Relaxed structures: Pd3Au2Al

Films of Pd3Au2Al with (010) faces were cut to different thicknesses. Each has the bulk's composition, and bare surfaces. Indices refer to the conventional cell of the ordered crystal (Cmmm). On the tetragonal axes of the simpler crystal in which Al and Au aren't told apart, (010) is of the type {110}. The in-plane lattice was held at the bulk's, and all atoms relaxed.

The (010) surface of Pd3Au2Al (Cmmm), 6.2 Å film, relaxed in r2SCAN:
12
Lattice="7.1211 0 0 0 4.1717 0 0 0 17.3201" pbc="T T F"
Pd 1.993 0 6.512
Pd 5.128 0 6.512
Au 0 2.086 6.499
Al 3.561 2.086 6.756
Au 0 0 8.66
Au 3.561 0 8.66
Pd 1.798 2.086 8.66
Pd 5.323 2.086 8.66
Al 3.561 2.086 10.565
Pd 1.993 0 10.808
Pd 5.128 0 10.808
Au 0 2.086 10.821

The (010) surface of Pd3Au2Al (Cmmm), 6.2 Å film, relaxed in PBEsol:
12
Lattice="7.1011 0 0 0 4.1306 0 0 0 17.3201" pbc="T T F"
Au 0 2.065 6.534
Pd 1.947 0 6.556
Pd 5.155 0 6.556
Al 3.551 2.065 6.751
Au 0 0 8.66
Au 3.551 0 8.66
Pd 1.796 2.065 8.66
Pd 5.306 2.065 8.66
Al 3.551 2.065 10.569
Pd 1.947 0 10.764
Pd 5.155 0 10.764
Au 0 2.065 10.786

The (010) surface of Pd3Au2Al (Cmmm), 12.4 Å film, relaxed in r2SCAN:
24
Lattice="7.1211 0 0 0 4.1717 0 0 0 23.5295" pbc="T T F"
Pd 2.004 0 6.489
Pd 5.117 0 6.489
Au 0 2.086 6.475
Al 3.561 2.086 6.706
Au 0 0 8.574
Pd 1.822 2.086 8.629
Pd 5.299 2.086 8.629
Au 3.561 0 8.656
Al 3.561 2.086 10.587
Au 0 2.086 10.732
Pd 1.98 0 10.828
Pd 5.141 0 10.828
Pd 1.98 2.086 12.702
Pd 5.141 2.086 12.702
Au 0 0 12.797
Al 3.561 0 12.942
Pd 1.822 0 14.901
Pd 5.299 0 14.901
Au 3.561 2.086 14.874
Au 0 2.086 14.956
Al 3.561 0 16.824
Pd 2.004 2.086 17.04
Pd 5.117 2.086 17.04
Au 0 0 17.055

The (010) surface of Pd3Au2Al (Cmmm), 12.4 Å film, relaxed in PBEsol:
24
Lattice="7.1011 0 0 0 4.1306 0 0 0 23.5295" pbc="T T F"
Au 0 2.065 6.536
Pd 1.957 0 6.566
Pd 5.144 0 6.566
Al 3.551 2.065 6.738
Au 0 0 8.627
Au 3.551 0 8.686
Pd 1.811 2.065 8.658
Pd 5.29 2.065 8.658
Al 3.551 2.065 10.596
Au 0 2.065 10.74
Pd 1.954 0 10.828
Pd 5.147 0 10.828
Pd 1.954 2.065 12.702
Pd 5.147 2.065 12.702
Au 0 0 12.789
Al 3.551 0 12.934
Au 3.551 2.065 14.844
Pd 1.811 0 14.872
Pd 5.29 0 14.872
Au 0 2.065 14.902
Al 3.551 0 16.791
Au 0 0 16.993
Pd 1.957 2.065 16.963
Pd 5.144 2.065 16.963

The (010) surface of Pd3Au2Al (Cmmm), 18.6 Å film, relaxed in r2SCAN:
36
Lattice="7.1211 0 0 0 4.1717 0 0 0 29.7389" pbc="T T F"
Au 0 2.086 6.447
Pd 2.004 0 6.461
Pd 5.117 0 6.461
Al 3.561 2.086 6.678
Au 0 0 8.544
Au 3.561 0 8.626
Pd 1.82 2.086 8.602
Pd 5.301 2.086 8.602
Al 3.561 2.086 10.552
Au 0 2.086 10.712
Pd 1.974 0 10.793
Pd 5.147 0 10.793
Pd 1.997 2.086 12.673
Pd 5.124 2.086 12.673
Au 0 0 12.777
Al 3.561 0 12.875
Pd 1.851 0 14.869
Pd 5.27 0 14.869
Au 0 2.086 14.869
Au 3.561 2.086 14.869
Al 3.561 0 16.864
Au 0 0 16.962
Pd 1.997 2.086 17.066
Pd 5.124 2.086 17.066
Pd 1.974 0 18.946
Pd 5.147 0 18.946
Au 0 2.086 19.027
Al 3.561 2.086 19.187
Au 3.561 0 21.113
Pd 1.82 2.086 21.137
Pd 5.301 2.086 21.137
Au 0 0 21.195
Al 3.561 2.086 23.06
Pd 2.004 0 23.278
Pd 5.117 0 23.278
Au 0 2.086 23.292

The (010) surface of Pd3Au2Al (Cmmm), 18.6 Å film, relaxed in PBEsol:
36
Lattice="7.1011 0 0 0 4.1306 0 0 0 29.7389" pbc="T T F"
Au 0 2.065 6.544
Pd 1.956 0 6.573
Pd 5.145 0 6.573
Al 3.551 2.065 6.747
Au 0 0 8.633
Au 3.551 0 8.689
Pd 1.808 2.065 8.667
Pd 5.293 2.065 8.667
Al 3.551 2.065 10.596
Pd 1.949 0 10.828
Pd 5.152 0 10.828
Au 0 2.065 10.756
Pd 1.969 2.065 12.707
Pd 5.132 2.065 12.707
Au 0 0 12.799
Al 3.551 0 12.901
Pd 1.834 0 14.869
Pd 5.267 0 14.869
Au 0 2.065 14.869
Au 3.551 2.065 14.869
Al 3.551 0 16.838
Au 0 0 16.94
Pd 1.969 2.065 17.031
Pd 5.132 2.065 17.031
Pd 1.949 0 18.911
Pd 5.152 0 18.911
Au 0 2.065 18.983
Al 3.551 2.065 19.143
Au 3.551 0 21.05
Au 0 0 21.106
Pd 1.808 2.065 21.072
Pd 5.293 2.065 21.072
Al 3.551 2.065 22.991
Pd 1.956 0 23.166
Pd 5.145 0 23.166
Au 0 2.065 23.195
